Relaxed structures: Ba2SnO4

In Ba2SnO4, one Sn atom in 5 was replaced by Si or Pb. All runs used one cell of 35 atoms, in which the atoms and the lattice relaxed.

Ba2SnO4 (I4/mmm), relaxed in r2SCAN+rVV10:
{"group": "I4/mmm", "cell": {"a": 4.141, "c": 13.271}, "sites": [["Ba", "4e", 0, 0, 0.3536], ["O", "4c", 0, 0.5, 0], ["O", "4e", 0, 0, 0.1556], ["Sn", "2a", 0, 0, 0]]}

Si substituting for Sn in Ba2SnO4 (I4/mmm), 1 in 5, relaxed in HSE06:
{"group": "I4/m", "cell": {"a": 9.141, "c": 13.238}, "sites": [["Ba", "4e", 0, 0, 0.3537], ["Ba", "16i", 0.0969, 0.2943, 0.1446], ["O", "4c", 0, 0.5, 0], ["O", "4e", 0, 0, 0.1353], ["O", "8h", 0.0933, 0.8149, 0], ["O", "8h", 0.0976, 0.7992, 0.5], ["O", "16i", 0.1065, 0.2992, 0.3453], ["Si", "2a", 0, 0, 0], ["Sn", "8h", 0.106, 0.3015, 0.5]]}

Si substituting for Sn in Ba2SnO4 (I4/mmm), 1 in 5, relaxed in PBEsol:
{"group": "I4/m", "cell": {"a": 9.134, "c": 13.129}, "sites": [["Ba", "4e", 0, 0, 0.3526], ["Ba", "16i", 0.097, 0.2946, 0.1448], ["O", "4c", 0, 0.5, 0], ["O", "4e", 0, 0, 0.138], ["O", "8h", 0.0929, 0.8159, 0], ["O", "8h", 0.0971, 0.7992, 0.5], ["O", "16i", 0.1071, 0.2994, 0.3432], ["Si", "2a", 0, 0, 0], ["Sn", "8h", 0.1067, 0.3015, 0.5]]}

Si substituting for Sn in Ba2SnO4 (I4/mmm), 1 in 5, relaxed in r2SCAN:
{"group": "I4/m", "cell": {"a": 9.158, "c": 13.28}, "sites": [["Ba", "4e", 0, 0, 0.3526], ["Ba", "16i", 0.097, 0.2948, 0.1449], ["O", "4c", 0, 0.5, 0], ["O", "4e", 0, 0, 0.1354], ["O", "8h", 0.0932, 0.8151, 0], ["O", "8h", 0.0976, 0.7992, 0.5], ["O", "16i", 0.106, 0.2993, 0.3451], ["Si", "2a", 0, 0, 0], ["Sn", "8h", 0.1061, 0.3014, 0.5]]}

Pb substituting for Sn in Ba2SnO4 (I4/mmm), 1 in 5, relaxed in HSE06:
{"group": "I4/m", "cell": {"a": 9.36, "c": 13.242}, "sites": [["Ba", "4e", 0, 0, 0.3551], ["Ba", "16i", 0.1008, 0.302, 0.1457], ["O", "4c", 0, 0.5, 0], ["O", "4e", 0, 0, 0.1599], ["O", "8h", 0.1006, 0.8011, 0.5], ["O", "8h", 0.1035, 0.7935, 0], ["O", "16i", 0.096, 0.2996, 0.3443], ["Pb", "2a", 0, 0, 0], ["Sn", "8h", 0.0971, 0.2991, 0.5]]}

Pb substituting for Sn in Ba2SnO4 (I4/mmm), 1 in 5, relaxed in PBEsol:
{"group": "I4/m", "cell": {"a": 9.358, "c": 13.148}, "sites": [["Ba", "4e", 0, 0, 0.3554], ["Ba", "16i", 0.1007, 0.6982, 0.1458], ["O", "4c", 0, 0.5, 0], ["O", "4e", 0, 0, 0.1626], ["O", "8h", 0.1009, 0.1989, 0.5], ["O", "8h", 0.1035, 0.2067, 0], ["O", "16i", 0.0958, 0.7003, 0.3424], ["Pb", "2a", 0, 0, 0], ["Sn", "8h", 0.0968, 0.7008, 0.5]]}

Pb substituting for Sn in Ba2SnO4 (I4/mmm), 1 in 5, relaxed in r2SCAN:
{"group": "I4/m", "cell": {"a": 9.376, "c": 13.302}, "sites": [["Ba", "4e", 0, 0, 0.3551], ["Ba", "16i", 0.1007, 0.3017, 0.146], ["O", "4c", 0, 0.5, 0], ["O", "4e", 0, 0, 0.1607], ["O", "8h", 0.1007, 0.8011, 0.5], ["O", "8h", 0.1036, 0.7931, 0], ["O", "16i", 0.0961, 0.2996, 0.3444], ["Pb", "2a", 0, 0, 0], ["Sn", "8h", 0.0969, 0.2991, 0.5]]}

Pb substituting for Sn in Ba2SnO4 (I4/mmm), 1 in 5, relaxed in r2SCAN+rVV10:
{"group": "I4/m", "cell": {"a": 9.334, "c": 13.26}, "sites": [["Ba", "4e", 0, 0, 0.3549], ["Ba", "16i", 0.1007, 0.3015, 0.1463], ["O", "4c", 0, 0.5, 0], ["O", "4e", 0, 0, 0.1612], ["O", "8h", 0.1008, 0.8011, 0.5], ["O", "8h", 0.1035, 0.7932, 0], ["O", "16i", 0.0963, 0.2996, 0.3439], ["Pb", "2a", 0, 0, 0], ["Sn", "8h", 0.0968, 0.2992, 0.5]]}
